Relaxed structures: Nb5VN3

Films of Nb5VN3 with (010) faces were cut to different thicknesses. Each has the bulk's composition, and bare surfaces. Indices refer to the conventional cell of the ordered crystal (Cm). On the hexagonal axes of the simpler crystal in which V and Nb aren't told apart, (010) is of the type {10-10}. The in-plane lattice was held at the bulk's, and all atoms relaxed.

The (010) surface of Nb5VN3 (Cm), 4.6 Å film, relaxed in PBE (Quantum ESPRESSO):
9
Lattice="4.9278 -0.0015 0 -0.1279 5.2349 0 0 0 16.0388" pbc="T T F"
N 2.218 5.153 6.551
Nb 1.352 1.645 6.679
Nb 3.493 3.59 6.724
Nb 3.713 0.92 8.019
N 0.06 2.679 8.019
V 1.109 4.411 8.019
Nb 3.493 3.59 9.315
Nb 1.352 1.645 9.359
N 2.218 5.153 9.488

The (010) surface of Nb5VN3 (Cm), 9.1 Å film, relaxed in PBE (Quantum ESPRESSO):
18
Lattice="4.9278 -0.0015 0 -0.1279 5.2349 0 0 0 20.5983" pbc="T T F"
N 2.217 5.168 6.538
Nb 1.335 1.647 6.628
Nb 3.434 3.572 6.669
N 0.004 2.688 7.93
Nb 3.668 0.891 7.988
V 1.184 4.346 8.043
Nb 1.2 1.756 9.5
Nb 3.643 3.499 9.506
N 2.324 5.219 9.536
Nb 3.707 0.881 11.092
N 2.388 2.601 11.062
Nb 1.136 4.374 11.099
V 1.247 1.729 12.555
Nb 3.604 3.508 12.61
N 0.067 0.071 12.668
Nb 3.498 0.955 13.929
Nb 1.271 4.264 13.971
N 2.28 2.551 14.06

The (010) surface of Nb5VN3 (Cm), 13.7 Å film, relaxed in PBE (Quantum ESPRESSO):
27
Lattice="4.9278 -0.0015 0 -0.1279 5.2349 0 0 0 25.1579" pbc="T T F"
N 2.215 5.162 6.544
Nb 1.333 1.638 6.62
Nb 3.431 3.568 6.665
N 0.007 2.683 7.928
Nb 3.666 0.895 7.978
V 1.171 4.34 8.041
Nb 1.19 1.745 9.506
Nb 3.638 3.505 9.497
N 2.317 5.219 9.527
Nb 3.703 0.898 11.065
N 2.371 2.598 11.071
Nb 1.123 4.356 11.067
N 0.05 0.06 12.579
V 1.233 1.742 12.579
Nb 3.608 3.491 12.579
Nb 3.703 0.898 14.093
N 2.371 2.598 14.087
Nb 1.123 4.356 14.091
N 2.317 5.219 15.631
Nb 1.19 1.745 15.652
Nb 3.638 3.505 15.66
V 1.171 4.34 17.117
Nb 3.666 0.895 17.18
N 0.007 2.683 17.229
Nb 1.333 1.638 18.538
Nb 3.431 3.568 18.493
N 2.215 5.162 18.614

The (010) surface of Nb5VN3 (Cm), 18.2 Å film, relaxed in PBE (Quantum ESPRESSO):
36
Lattice="4.9278 -0.0015 0 -0.1279 5.2349 0 0 0 29.7174" pbc="T T F"
N 2.212 5.161 6.545
Nb 1.33 1.637 6.617
Nb 3.426 3.565 6.661
N 0.004 2.681 7.927
Nb 3.661 0.896 7.974
V 1.171 4.333 8.038
Nb 1.189 1.742 9.502
Nb 3.634 3.504 9.493
N 2.315 5.217 9.524
Nb 3.7 0.896 11.06
N 2.368 2.596 11.069
Nb 1.123 4.355 11.064
N 0.052 0.058 12.576
V 1.227 1.738 12.577
Nb 3.61 3.491 12.572
Nb 3.702 0.902 14.083
N 2.368 2.598 14.077
Nb 1.116 4.35 14.098
Nb 1.18 1.733 15.619
Nb 3.638 3.52 15.635
N 2.304 5.215 15.64
Nb 3.674 0.873 17.145
N -0.012 2.675 17.142
V 1.163 4.355 17.14
N 2.304 5.214 18.648
Nb 1.187 1.737 18.653
Nb 3.636 3.514 18.657
Nb 3.698 0.887 20.224
N 2.379 2.6 20.194
Nb 1.125 4.36 20.215
V 1.235 1.715 21.68
Nb 3.597 3.513 21.743
N 0.068 0.064 21.791
Nb 3.49 0.947 23.056
Nb 1.266 4.255 23.1
N 2.276 2.543 23.173
